Relaxed structures: Sr2CoNbO6

One point defect at a time was put into Sr2CoNbO6: Co-on-Nb antisite; O interstitial. The perfect cell has 40 atoms. Its lattice was held, and the atoms relaxed.

Sr2CoNbO6 (Fm-3m), relaxed in r2SCAN+rVV10:
{"group": "Fm-3m", "cell": {"a": 7.739}, "sites": [["Co", "4a", 0, 0, 0], ["Nb", "4b", 0, 0, 0.5], ["O", "24e", 0, 0, 0.2455], ["Sr", "8c", 0.25, 0.25, 0.25]]}

A neutral Co-on-Nb antisite in Sr2CoNbO6 (Fm-3m), 40-atom cell, spin-polarized, relaxed in r2SCAN:
{"group": "Pm-3m", "cell": {"a": 7.762}, "sites": [["Co", "1a", 0, 0, 0], ["Co", "1b", 0.5, 0.5, 0.5], ["Co", "3c", 0, 0.5, 0.5], ["Nb", "3d", 0, 0, 0.5], ["O", "6e", 0, 0, 0.2488], ["O", "6f", 0.2456, 0.5, 0.5], ["O", "12h", 0, 0.255, 0.5], ["Sr", "8g", 0.2585, 0.2585, 0.2585]]}

A neutral Co-on-Nb antisite in Sr2CoNbO6 (Fm-3m), 40-atom cell, spin-polarized, relaxed in PBEsol (doubtful):
{"group": "Pm-3m", "cell": {"a": 7.715}, "sites": [["Co", "1a", 0, 0, 0], ["Co", "1b", 0.5, 0.5, 0.5], ["Co", "3c", 0, 0.5, 0.5], ["Nb", "3d", 0, 0, 0.5], ["O", "6e", 0, 0, 0.2452], ["O", "6f", 0.2448, 0.5, 0.5], ["O", "12h", 0, 0.2556, 0.5], ["Sr", "8g", 0.2568, 0.2568, 0.2568]]}

A neutral Co-on-Nb antisite in Sr2CoNbO6 (Fm-3m), 40-atom cell, spin-polarized, relaxed in r2SCAN+rVV10:
{"group": "Pm-3m", "cell": {"a": 7.739}, "sites": [["Co", "1a", 0, 0, 0], ["Co", "1b", 0.5, 0.5, 0.5], ["Co", "3c", 0, 0.5, 0.5], ["Nb", "3d", 0, 0, 0.5], ["O", "6e", 0, 0, 0.2486], ["O", "6f", 0.2457, 0.5, 0.5], ["O", "12h", 0, 0.2552, 0.5], ["Sr", "8g", 0.2585, 0.2585, 0.2585]]}

A neutral O interstitial in Sr2CoNbO6 (Fm-3m), 40-atom cell, relaxed in r2SCAN:
41
Lattice="0 -7.7624 0 -7.7624 0 0 0 0 -7.7624" pbc="T T T"
Co -7.747 -0.025 -7.755
O -1.885 -0.012 -7.761
Nb -7.747 -3.869 -7.719
O -5.777 -3.882 -7.691
O -1.955 -3.88 -7.69
O -7.746 -1.917 -7.716
O -3.865 -5.792 -7.567
Co -3.866 -3.848 -7.644
O -7.743 -0.006 -5.862
Sr -5.836 -5.853 -5.833
Sr -1.893 -5.853 -5.834
O -7.747 -3.93 -5.752
O -3.866 -3.736 -5.816
Sr -5.784 -1.94 -5.815
Sr -1.949 -1.939 -5.816
O -3.869 -0.217 -5.81
O -3.864 -5.917 -4.375
Nb -3.866 -3.934 -3.937
O -7.745 -2.008 -3.898
Nb -7.747 -0.052 -3.914
O -5.781 -0.025 -3.892
Co -3.866 -0.015 -3.928
O -1.951 -0.029 -3.898
O -7.749 -5.826 -3.839
Co -7.747 -3.908 -3.85
O -5.832 -3.904 -3.828
O -1.9 -3.901 -3.828
O -3.867 -1.937 -3.759
O -3.867 -4.991 -2.257
O -3.862 -7.665 -1.978
Sr -5.99 -5.929 -1.912
Sr -1.743 -5.929 -1.911
O -7.747 -3.877 -1.936
Sr -5.813 -1.931 -1.947
Sr -1.92 -1.93 -1.947
O -7.75 -0.079 -1.91
O -3.866 -3.67 -1.697
O -3.866 -1.965 -0.053
Nb -3.866 -7.735 -0.008
O -7.748 -5.87 -0.01
O -5.846 -0.01 -0.006

A neutral O interstitial in Sr2CoNbO6 (Fm-3m), 40-atom cell, relaxed in r2SCAN+rVV10:
41
Lattice="0 -7.7392 0 -7.7392 0 0 0 0 -7.7392" pbc="T T T"
Nb -7.724 -3.857 -7.696
O -5.757 -3.87 -7.672
O -1.951 -3.869 -7.669
O -7.723 -1.909 -7.693
Co -7.724 -0.025 -7.732
Co -3.854 -3.836 -7.623
O -3.854 -5.77 -7.542
Sr -5.821 -5.835 -5.816
Sr -1.886 -5.835 -5.816
O -3.855 -3.721 -5.8
Sr -5.767 -1.935 -5.797
Sr -1.943 -1.935 -5.797
O -3.857 -0.218 -5.791
O -7.721 -0.005 -5.847
O -7.723 -3.918 -5.733
O -3.853 -5.9 -4.367
Nb -3.854 -3.923 -3.922
O -7.723 -2.005 -3.886
Nb -7.724 -0.052 -3.902
O -5.761 -0.025 -3.88
Co -3.854 -0.014 -3.915
O -1.947 -0.027 -3.886
O -7.725 -5.806 -3.828
Co -7.724 -3.897 -3.838
O -5.817 -3.894 -3.813
O -1.891 -3.892 -3.815
O -3.855 -1.928 -3.745
O -3.854 -4.986 -2.248
O -3.851 -7.637 -1.975
Sr -5.973 -5.911 -1.905
Sr -1.736 -5.911 -1.905
O -7.725 -3.865 -1.933
Sr -5.795 -1.925 -1.94
Sr -1.914 -1.924 -1.94
O -7.726 -0.081 -1.902
O -3.853 -3.66 -1.697
O -3.854 -1.96 -0.057
Nb -3.854 -7.71 -0.008
O -7.724 -5.854 -0.009
O -5.83 -0.01 -0.005
O -1.878 -0.011 0.001
